Relaxed structures: In

In pure In, every In atom was replaced by Zn or Sb. Each began in the structure of In, and the atoms and the lattice relaxed within its symmetry.

In (I4/mmm), relaxed in vdW-DF3-opt2 (Quantum ESPRESSO) (doubtful: the k-mesh, or the interpolation on it, may be too coarse):
{"group": "I4/mmm", "cell": {"a": 3.236, "c": 5.096}, "sites": [["In", "2a", 0, 0, 0]]}

In (I4/mmm), relaxed in HSE03 (our DFT code) (doubtful: the k-mesh, or the interpolation on it, may be too coarse):
{"group": "I4/mmm", "cell": {"a": 3.239, "c": 5.104}, "sites": [["In", "2a", 0, 0, 0]]}

In (I4/mmm), relaxed in LDA (SIESTA) (doubtful: the k-mesh, or the interpolation on it, may be too coarse):
{"group": "I4/mmm", "cell": {"a": 3.147, "c": 5.034}, "sites": [["In", "2a", 0, 0, 0]]}

Zn (Fm-3m), unstable to distortion according to a learned potential, relaxed in vdW-DF3-opt2 (Quantum ESPRESSO):
{"group": "Fm-3m", "cell": {"a": 3.868}, "sites": [["Zn", "4a", 0, 0, 0]]}

Zn (Fm-3m), unstable to distortion according to a learned potential, relaxed in SCAN (VASP):
{"group": "Fm-3m", "cell": {"a": 3.818}, "sites": [["Zn", "4a", 0, 0, 0]]}

Zn (Fm-3m), unstable to distortion according to a learned potential, relaxed in HSE06 (our DFT code):
{"group": "Fm-3m", "cell": {"a": 3.929}, "sites": [["Zn", "4a", 0, 0, 0]]}

Zn (Fm-3m), unstable to distortion according to a learned potential, relaxed in HSE03 (our DFT code):
{"group": "Fm-3m", "cell": {"a": 3.934}, "sites": [["Zn", "4a", 0, 0, 0]]}

Zn (Fm-3m), unstable to distortion according to a learned potential, relaxed in LDA (SIESTA):
{"group": "Fm-3m", "cell": {"a": 3.725}, "sites": [["Zn", "4a", 0, 0, 0]]}

Sb (I4/mmm), unstable to distortion according to a learned potential, relaxed in r2SCAN (our DFT code) (doubtful: the k-mesh, or the interpolation on it, may be too coarse):
{"group": "I4/mmm", "cell": {"a": 3.118, "c": 5.748}, "sites": [["Sb", "2a", 0, 0, 0]]}

Sb (I4/mmm), unstable to distortion according to a learned potential, relaxed in PBEsol (our DFT code) (doubtful: it relaxed to a cell whose proportions differ from the given one's by over 8%):
{"group": "I4/mmm", "cell": {"a": 3.14, "c": 5.36}, "sites": [["Sb", "2a", 0, 0, 0]]}

Sb (I4/mmm), unstable to distortion according to a learned potential, relaxed in vdW-DF3-opt2 (Quantum ESPRESSO) (doubtful: the k-mesh, or the interpolation on it, may be too coarse):
{"group": "I4/mmm", "cell": {"a": 3.169, "c": 5.494}, "sites": [["Sb", "2a", 0, 0, 0]]}

Sb (I4/mmm), unstable to distortion according to a learned potential, relaxed in SCAN (VASP) (doubtful: the k-mesh, or the interpolation on it, may be too coarse):
{"group": "I4/mmm", "cell": {"a": 3.127, "c": 5.575}, "sites": [["Sb", "2a", 0, 0, 0]]}

Sb (I4/mmm), unstable to distortion according to a learned potential, relaxed in HSE06 (our DFT code) (doubtful: the k-mesh, or the interpolation on it, may be too coarse):
{"group": "I4/mmm", "cell": {"a": 3.119, "c": 5.573}, "sites": [["Sb", "2a", 0, 0, 0]]}

Sb (I4/mmm), unstable to distortion according to a learned potential, relaxed in HSE03 (our DFT code) (doubtful: the k-mesh, or the interpolation on it, may be too coarse):
{"group": "I4/mmm", "cell": {"a": 3.123, "c": 5.578}, "sites": [["Sb", "2a", 0, 0, 0]]}

Sb (I4/mmm), unstable to distortion according to a learned potential, relaxed in LDA (SIESTA) (doubtful: the k-mesh, or the interpolation on it, may be too coarse):
{"group": "I4/mmm", "cell": {"a": 3.143, "c": 5.458}, "sites": [["Sb", "2a", 0, 0, 0]]}
